Relaxed structures: LaCrO3

A uniaxial stress strained LaCrO3 along [0001]. Positive strain is tensile. The atoms and the rest of the lattice relaxed, so that the only stress is the imposed one.

LaCrO3 (R-3c), -0.75% uniaxial strain along [0001], spin-polarized, relaxed in PBEsol (VASP):
{"group": "R-3c", "cell": {"a": 5.49, "c": 13.021}, "sites": [["Cr", "6b", 0, 0, 0], ["La", "6a", 0, 0, 0.25], ["O", "18e", 0, 0.4403, 0.75]]}

LaCrO3 (R-3c), +0.75% uniaxial strain along [0001], spin-polarized, relaxed in PBEsol (VASP):
{"group": "R-3c", "cell": {"a": 5.466, "c": 13.218}, "sites": [["Cr", "6b", 0, 0, 0], ["La", "6a", 0, 0, 0.25], ["O", "18e", 0, 0.4418, 0.75]]}

LaCrO3 (R-3c), +1.5% uniaxial strain along [0001], spin-polarized, relaxed in PBEsol (VASP):
{"group": "R-3c", "cell": {"a": 5.454, "c": 13.316}, "sites": [["Cr", "6b", 0, 0, 0], ["La", "6a", 0, 0, 0.25], ["O", "18e", 0, 0.4426, 0.75]]}

LaCrO3 (R-3c), +1.5% uniaxial strain along [0001], other dimensions held, spin-polarized, relaxed in PBEsol (VASP):
{"group": "R-3c", "cell": {"a": 5.478, "c": 13.316}, "sites": [["Cr", "6b", 0, 0, 0], ["La", "6a", 0, 0, 0.25], ["O", "18e", 0, 0.4413, 0.75]]}
